Relaxed structures: Cu4TiTe4

In Cu4TiTe4, every Ti atom was replaced by Zr, Sn or Hf. Each began in the structure of Cu4TiTe4, and the atoms and the lattice relaxed within its symmetry.

Cu4TiTe4 (I-42m), relaxed in BEEF-vdW (VASP):
{"group": "I-42m", "cell": {"a": 6.056, "c": 12.291}, "sites": [["Cu", "4c", 0, 0.5, 0], ["Cu", "4e", 0, 0, 0.2343], ["Te", "8i", 0.2432, 0.2432, 0.3756], ["Ti", "2a", 0, 0, 0]]}

Cu4TiTe4 (I-42m), relaxed in B3PW91 (VASP):
{"group": "I-42m", "cell": {"a": 6.009, "c": 12.144}, "sites": [["Cu", "4c", 0, 0.5, 0], ["Cu", "4e", 0, 0, 0.2381], ["Te", "8i", 0.2461, 0.2461, 0.3758], ["Ti", "2a", 0, 0, 0]]}

Cu4ZrTe4 (I-42m), relaxed in PBEsol (our DFT code):
{"group": "I-42m", "cell": {"a": 5.945, "c": 12.187}, "sites": [["Cu", "4c", 0, 0.5, 0], ["Cu", "4e", 0, 0, 0.2339], ["Te", "8i", 0.2344, 0.2344, 0.3715], ["Zr", "2a", 0, 0, 0]]}

Cu4ZrTe4 (I-42m), relaxed in BEEF-vdW (VASP):
{"group": "I-42m", "cell": {"a": 6.118, "c": 12.555}, "sites": [["Cu", "4c", 0, 0.5, 0], ["Cu", "4e", 0, 0, 0.2321], ["Te", "8i", 0.2376, 0.2376, 0.3731], ["Zr", "2a", 0, 0, 0]]}

Cu4ZrTe4 (I-42m), relaxed in r2SCAN+SOC (our DFT code):
{"group": "I-42m", "cell": {"a": 6.028, "c": 12.308}, "sites": [["Cu", "4c", 0, 0.5, 0], ["Cu", "4e", 0, 0, 0.2344], ["Te", "8i", 0.2366, 0.2366, 0.3719], ["Zr", "2a", 0, 0, 0]]}

Cu4SnTe4 (I-42m), relaxed in PBEsol (our DFT code):
{"group": "I-42m", "cell": {"a": 5.867, "c": 12.495}, "sites": [["Cu", "4c", 0, 0.5, 0], ["Cu", "4e", 0, 0, 0.2164], ["Sn", "2a", 0, 0, 0], ["Te", "8i", 0.2144, 0.2144, 0.3676]]}

Cu4SnTe4 (I-42m), relaxed in BEEF-vdW (VASP):
{"group": "I-42m", "cell": {"a": 6.066, "c": 12.86}, "sites": [["Cu", "4c", 0, 0.5, 0], ["Cu", "4e", 0, 0, 0.2194], ["Sn", "2a", 0, 0, 0], ["Te", "8i", 0.2202, 0.2202, 0.3683]]}

Cu4SnTe4 (I-42m), relaxed in r2SCAN+SOC (our DFT code):
{"group": "I-42m", "cell": {"a": 5.99, "c": 12.476}, "sites": [["Cu", "4c", 0, 0.5, 0], ["Cu", "4e", 0, 0, 0.2187], ["Sn", "2a", 0, 0, 0], ["Te", "8i", 0.2205, 0.2205, 0.3679]]}

Cu4HfTe4 (I-42m), relaxed in PBEsol (our DFT code):
{"group": "I-42m", "cell": {"a": 5.931, "c": 12.172}, "sites": [["Cu", "4c", 0, 0.5, 0], ["Cu", "4e", 0, 0, 0.2322], ["Hf", "2a", 0, 0, 0], ["Te", "8i", 0.2343, 0.2343, 0.3719]]}

Cu4HfTe4 (I-42m), relaxed in BEEF-vdW (VASP):
{"group": "I-42m", "cell": {"a": 6.105, "c": 12.537}, "sites": [["Cu", "4c", 0, 0.5, 0], ["Cu", "4e", 0, 0, 0.2301], ["Hf", "2a", 0, 0, 0], ["Te", "8i", 0.2377, 0.2377, 0.3738]]}

Cu4HfTe4 (I-42m), relaxed in r2SCAN+SOC (our DFT code):
{"group": "I-42m", "cell": {"a": 6.011, "c": 12.283}, "sites": [["Cu", "4c", 0, 0.5, 0], ["Cu", "4e", 0, 0, 0.2323], ["Hf", "2a", 0, 0, 0], ["Te", "8i", 0.2367, 0.2367, 0.3726]]}

Cu4HfTe4 (I-42m), relaxed in B3PW91 (VASP):
{"group": "I-42m", "cell": {"a": 6.071, "c": 12.378}, "sites": [["Cu", "4c", 0, 0.5, 0], ["Cu", "4e", 0, 0, 0.2345], ["Hf", "2a", 0, 0, 0], ["Te", "8i", 0.2404, 0.2404, 0.3737]]}

Cu4ZrTe4 (I-42m), held on the lattice of Cu4TiTe4, relaxed in r2SCAN (our DFT code):
{"group": "I-42m", "cell": {"a": 5.956, "c": 12.059}, "sites": [["Cu", "4c", 0, 0.5, 0], ["Cu", "4e", 0, 0, 0.235], ["Te", "8i", 0.2346, 0.2346, 0.3711], ["Zr", "2a", 0, 0, 0]]}

Cu4ZrTe4 (I-42m), held on the lattice of Cu4TiTe4, relaxed in PBEsol (our DFT code):
{"group": "I-42m", "cell": {"a": 5.876, "c": 11.948}, "sites": [["Cu", "4c", 0, 0.5, 0], ["Cu", "4e", 0, 0, 0.234], ["Te", "8i", 0.2324, 0.2324, 0.3708], ["Zr", "2a", 0, 0, 0]]}

Cu4ZrTe4 (I-42m), held on the lattice of Cu4TiTe4, relaxed in BEEF-vdW (VASP):
{"group": "I-42m", "cell": {"a": 6.056, "c": 12.292}, "sites": [["Cu", "4c", 0, 0.5, 0], ["Cu", "4e", 0, 0, 0.2337], ["Te", "8i", 0.2359, 0.2359, 0.3721], ["Zr", "2a", 0, 0, 0]]}

Cu4ZrTe4 (I-42m), held on the lattice of Cu4TiTe4, relaxed in r2SCAN+SOC (our DFT code):
{"group": "I-42m", "cell": {"a": 5.956, "c": 12.061}, "sites": [["Cu", "4c", 0, 0.5, 0], ["Cu", "4e", 0, 0, 0.2348], ["Te", "8i", 0.2345, 0.2345, 0.3711], ["Zr", "2a", 0, 0, 0]]}
